Trigonal MoCu5 from first principles

This crystal was derived from NbCu5 (R-3c; itself made from MoAl5 by substitution) by replacing Nb by Mo.

Method
VASP relaxed the cell in r2SCAN, with PBE PAW potentials (Cu, Mo_sv), a 500 eV cutoff, Gaussian smearing of 0.1 eV. That geometry also served for all-electron WC (FLEUR). A copy was also relaxed with LDA (VASP) and the machine-learned potential MACE-MPA-0.

Computing times, on virtual CPUs of a shared server
Method | k-points | One run
r2SCAN (VASP) | 8×8×8 | not given
r2SCAN (GPAW) | 8×8×8 | 11 min on 8 CPUs
LDA (VASP) | 8×8×8 | not given
WC (FLEUR) | 8×8×8 | not given
r2SCAN (GPAW, second run) | 8×8×8 | 11 min on 8 CPUs
MACE-MPA-0 | n/a | under 1 s on 1 CPU
One run is the wall time to compute the 12-atom cell from scratch, at fixed geometry with those k-points, plus any analysis of its bands, orbitals and charges, which differs between methods.

The density of states is a broadened average over interpolated bands, and can be 20% or more from the value at the Fermi level itself.

Structure
data_MoCu5
_symmetry_space_group_name_H-M 'R-3c'
_symmetry_Int_Tables_number 167
_cell_length_a 4.477
_cell_length_b 4.477
_cell_length_c 25.6
_cell_angle_alpha 90
_cell_angle_beta 90
_cell_angle_gamma 120
loop_
_atom_site_label
_atom_site_fract_x
_atom_site_fract_y
_atom_site_fract_z
Cu1 0 0 0.165
Cu2 0 0.3255 0.25
Mo1 0 0 0

Properties
Method | Formation energy (eV/atom) | Volume per atom (Å³) | Bulk modulus (GPa) | Density of states within 0.4 eV of E_F (states/eV per atom)
r2SCAN | 0.314 | 12.35 | n/a | 0.73
LDA | 0.295 | 11.82 | n/a | 0.76
MACE-MPA-0 | 0.274 | 12.67 | 165 | n/a
WC | n/a | n/a | n/a | 0.79

It has no band gap in r2SCAN, and the states at the Fermi level are mainly Mo d and Cu d.

Stability
At 0 K, MACE-MPA-0 finds no imaginary vibration in a supercell of 48 atoms. In r2SCAN it is unstable against its elements.